Relaxed structures: Ga5AlN5As

The amount of In in Ga5AlN5As was varied, by putting it in place of one Ga atom (site 3 of 3) in cells of 36 and 12 atoms. In each cell the atoms and the lattice relaxed.

Ga5AlN5As (P3), relaxed in PBEsol (VASP):
{"group": "P3", "cell": {"a": 5.722, "c": 5.362}, "sites": [["Al", "1b", "1/3", "2/3", 0.0084], ["As", "1a", 0, 0, 0.3742], ["Ga", "1a", 0, 0, 0.9313], ["Ga", "1c", "2/3", "1/3", 0.0094], ["Ga", "3d", 0.0019, 0.6141, 0.5142], ["N", "1b", "1/3", "2/3", 0.3671], ["N", "1c", "2/3", "1/3", 0.3781], ["N", "3d", 0.0071, 0.6479, 0.8796]]}

Ga5AlN5As (P3), relaxed in revTPSS (VASP):
{"group": "P3", "cell": {"a": 5.739, "c": 5.383}, "sites": [["Al", "1b", "1/3", "2/3", 0.0082], ["As", "1a", 0, 0, 0.3743], ["Ga", "1a", 0, 0, 0.931], ["Ga", "1c", "2/3", "1/3", 0.01], ["Ga", "3d", 0.0025, 0.6145, 0.5145], ["N", "1b", "1/3", "2/3", 0.3646], ["N", "1c", "2/3", "1/3", 0.3779], ["N", "3d", 0.0083, 0.648, 0.8802]]}

Ga5AlN5As (P3), relaxed in HSE06 (our DFT code):
{"group": "P3", "cell": {"a": 5.725, "c": 5.359}, "sites": [["Al", "1b", "1/3", "2/3", 0.0079], ["As", "1a", 0, 0, 0.3748], ["Ga", "1a", 0, 0, 0.9324], ["Ga", "1c", "2/3", "1/3", 0.0092], ["Ga", "3d", 0.0021, 0.6141, 0.5139], ["N", "1b", "1/3", "2/3", 0.3669], ["N", "1c", "2/3", "1/3", 0.3786], ["N", "3d", 0.0075, 0.6482, 0.8795]]}

In substituting for Ga (site 3 of 3) in Ga5AlN5As (P3), 6.67% In, relaxed in r2SCAN (VASP):
{"group": "R3", "cell": {"a": 9.975, "c": 16.224}, "sites": [["Al", "9b", 0.0031, 0.6688, 0.331], ["As", "9b", 0.0016, 0.3336, 0.5426], ["Ga", "3a", 0, 0, 0.3307], ["Ga", "3a", 0, 0, 0.6633], ["Ga", "9b", 0.003, 0.3353, 0.3552], ["Ga", "9b", 0.2022, 0.7438, 0.4926], ["Ga", "9b", 0.2028, 0.7449, 0.831], ["Ga", "9b", 0.2042, 0.7438, 0.1622], ["In", "3a", 0, 0, 0.996], ["N", "3a", 0, 0, 0.2067], ["N", "3a", 0, 0, 0.5403], ["N", "3a", 0, 0, 0.8636], ["N", "9b", 0.0004, 0.6656, 0.212], ["N", "9b", 0.2024, 0.7703, 0.7107], ["N", "9b", 0.2105, 0.763, 0.0403], ["N", "9b", 0.2116, 0.7647, 0.3721]]}

In substituting for Ga (site 3 of 3) in Ga5AlN5As (P3), 6.67% In, relaxed in PBEsol (VASP):
{"group": "R3", "cell": {"a": 9.957, "c": 16.205}, "sites": [["Al", "9b", 0.003, 0.6688, 0.9974], ["As", "9b", 0.0018, 0.3337, 0.2096], ["Ga", "3a", 0, 0, 0.3297], ["Ga", "3a", 0, 0, 0.9972], ["Ga", "9b", 0.0026, 0.3349, 0.0229], ["Ga", "9b", 0.2018, 0.743, 0.159], ["Ga", "9b", 0.2027, 0.7441, 0.4975], ["Ga", "9b", 0.204, 0.7432, 0.8288], ["In", "3a", 0, 0, 0.6622], ["N", "3a", 0, 0, 0.207], ["N", "3a", 0, 0, 0.5301], ["N", "3a", 0, 0, 0.8736], ["N", "9b", 0.0004, 0.6657, 0.8782], ["N", "9b", 0.2032, 0.7705, 0.3775], ["N", "9b", 0.2112, 0.7633, 0.7071], ["N", "9b", 0.2123, 0.7649, 0.0387]]}

In substituting for Ga (site 3 of 3) in Ga5AlN5As (P3), 6.67% In, relaxed in HSE06 (our DFT code):
{"group": "R3", "cell": {"a": 9.963, "c": 16.194}, "sites": [["Al", "9b", 0.003, 0.6687, 0.9976], ["As", "9b", 0.0017, 0.3336, 0.2094], ["Ga", "3a", 0, 0, 0.3298], ["Ga", "3a", 0, 0, 0.9973], ["Ga", "9b", 0.0027, 0.3351, 0.0226], ["Ga", "9b", 0.2019, 0.7429, 0.1592], ["Ga", "9b", 0.2026, 0.7441, 0.4976], ["Ga", "9b", 0.2039, 0.743, 0.8288], ["In", "3a", 0, 0, 0.6625], ["N", "3a", 0, 0, 0.2068], ["N", "3a", 0, 0, 0.5304], ["N", "3a", 0, 0, 0.8734], ["N", "9b", 0.0004, 0.6656, 0.8782], ["N", "9b", 0.2033, 0.7703, 0.3773], ["N", "9b", 0.211, 0.7633, 0.7071], ["N", "9b", 0.2121, 0.7649, 0.0388]]}

In substituting for Ga (site 3 of 3) in Ga5AlN5As (P3), 20% In, relaxed in r2SCAN (VASP):
12
Lattice="0 0 5.4767 5.8147 0 0 -2.9074 5.0357 0" pbc="T T T"
Al 0 3.357 0.028
In 2.907 1.679 0.065
As 0 0 2.007
N 0 3.357 1.978
N 2.907 1.679 2.257
Ga 1.063 1.936 2.821
Ga -1.762 3.147 2.821
Ga 0.699 4.988 2.821
N 0.85 1.798 4.774
N -1.775 3.401 4.774
N 0.925 4.872 4.774
Ga 0 0 5.109

In substituting for Ga (site 3 of 3) in Ga5AlN5As (P3), 20% In, relaxed in PBEsol (VASP):
12
Lattice="0 0 5.4713 5.8024 0 0 -2.9012 5.025 0" pbc="T T T"
Al 0 3.35 0.034
In 2.901 1.675 0.07
As 0 0 1.999
N 0 3.35 1.984
N 2.901 1.675 2.252
Ga 1.066 1.937 2.821
Ga -1.756 3.133 2.821
Ga 0.69 4.98 2.821
N 0.852 1.79 4.768
N -1.777 3.392 4.768
N 0.925 4.868 4.768
Ga 0 0 5.089

In substituting for Ga (site 3 of 3) in Ga5AlN5As (P3), 20% In, relaxed in revTPSS (VASP):
12
Lattice="0 0 5.4882 5.8242 0 0 -2.9121 5.0439 0" pbc="T T T"
Al 0 3.363 0.034
In 2.912 1.681 0.07
As 0 0 2.002
N 0 3.363 1.977
N 2.912 1.681 2.271
Ga 1.064 1.946 2.831
Ga -1.759 3.149 2.831
Ga 0.695 4.993 2.831
N 0.842 1.802 4.785
N -1.773 3.414 4.785
N 0.931 4.872 4.785
Ga 0 0 5.097

In substituting for Ga (site 3 of 3) in Ga5AlN5As (P3), 20% In, relaxed in HSE06 (our DFT code):
12
Lattice="0 0 5.466 5.8053 0 0 -2.9026 5.0275 0" pbc="T T T"
Al 0 3.352 0.029
In 2.903 1.676 0.067
As 0 0 2.002
N 0 3.352 1.983
N 2.903 1.676 2.247
Ga 1.068 1.939 2.817
Ga -1.757 3.133 2.817
Ga 0.69 4.983 2.817
N 0.856 1.792 4.765
N -1.778 3.39 4.765
N 0.922 4.873 4.765
Ga 0 0 5.088
